Relaxed structures: PbCdS2

In PbCdS2, every Pb atom was replaced by Mg or Sn. Each began in the structure of PbCdS2, and the atoms and the lattice relaxed within its symmetry.

PbCdS2 (R-3m), relaxed in WC (GPAW):
{"group": "R-3m", "cell": {"a": 3.995, "c": 19.531}, "sites": [["Cd", "3b", 0, 0, 0.5], ["Pb", "3a", 0, 0, 0], ["S", "6c", 0, 0, 0.2409]]}

PbCdS2 (R-3m), relaxed in LAK (VASP):
{"group": "R-3m", "cell": {"a": 4.106, "c": 20.163}, "sites": [["Cd", "3b", 0, 0, 0.5], ["Pb", "3a", 0, 0, 0], ["S", "6c", 0, 0, 0.2417]]}

PbCdS2 (R-3m), relaxed in LDA (CP2K):
{"group": "R-3m", "cell": {"a": 3.971, "c": 19.3}, "sites": [["Cd", "3b", 0, 0, 0.5], ["Pb", "3a", 0, 0, 0], ["S", "6c", 0, 0, 0.2419]]}

MgCdS2 (R-3m), relaxed in PBEsol (VASP):
{"group": "R-3m", "cell": {"a": 3.751, "c": 18.342}, "sites": [["Cd", "3b", 0, 0, 0.5], ["Mg", "3a", 0, 0, 0], ["S", "6c", 0, 0, 0.2539]]}

MgCdS2 (R-3m), relaxed in WC (GPAW):
{"group": "R-3m", "cell": {"a": 3.752, "c": 18.336}, "sites": [["Cd", "3b", 0, 0, 0.5], ["Mg", "3a", 0, 0, 0], ["S", "6c", 0, 0, 0.2535]]}

MgCdS2 (R-3m), relaxed in LAK (VASP):
{"group": "R-3m", "cell": {"a": 3.803, "c": 18.726}, "sites": [["Cd", "3b", 0, 0, 0.5], ["Mg", "3a", 0, 0, 0], ["S", "6c", 0, 0, 0.2555]]}

MgCdS2 (R-3m), relaxed in LDA (CP2K):
{"group": "R-3m", "cell": {"a": 3.744, "c": 18.269}, "sites": [["Cd", "3b", 0, 0, 0.5], ["Mg", "3a", 0, 0, 0], ["S", "6c", 0, 0, 0.2534]]}

SnCdS2 (R-3m), unstable to distortion according to a learned potential, relaxed in PBEsol (VASP):
{"group": "R-3m", "cell": {"a": 3.975, "c": 19.109}, "sites": [["Cd", "3b", 0, 0, 0.5], ["S", "6c", 0, 0, 0.2441], ["Sn", "3a", 0, 0, 0]]}

SnCdS2 (R-3m), unstable to distortion according to a learned potential, relaxed in WC (GPAW):
{"group": "R-3m", "cell": {"a": 3.971, "c": 19.103}, "sites": [["Cd", "3b", 0, 0, 0.5], ["S", "6c", 0, 0, 0.2439], ["Sn", "3a", 0, 0, 0]]}

SnCdS2 (R-3m), unstable to distortion according to a learned potential, relaxed in LDA (CP2K):
{"group": "R-3m", "cell": {"a": 3.955, "c": 18.958}, "sites": [["Cd", "3b", 0, 0, 0.5], ["S", "6c", 0, 0, 0.2444], ["Sn", "3a", 0, 0, 0]]}

SnCdS2 (R-3m), held on the lattice of PbCdS2, relaxed in PBEsol (VASP):
{"group": "R-3m", "cell": {"a": 4.0, "c": 19.541}, "sites": [["Cd", "3b", 0, 0, 0.5], ["S", "6c", 0, 0, 0.244], ["Sn", "3a", 0, 0, 0]]}

SnCdS2 (R-3m), held on the lattice of PbCdS2, relaxed in WC (GPAW):
{"group": "R-3m", "cell": {"a": 3.995, "c": 19.53}, "sites": [["Cd", "3b", 0, 0, 0.5], ["S", "6c", 0, 0, 0.2437], ["Sn", "3a", 0, 0, 0]]}

SnCdS2 (R-3m), held on the lattice of PbCdS2, relaxed in LDA (CP2K):
{"group": "R-3m", "cell": {"a": 3.971, "c": 19.307}, "sites": [["Cd", "3b", 0, 0, 0.5], ["S", "6c", 0, 0, 0.2442], ["Sn", "3a", 0, 0, 0]]}
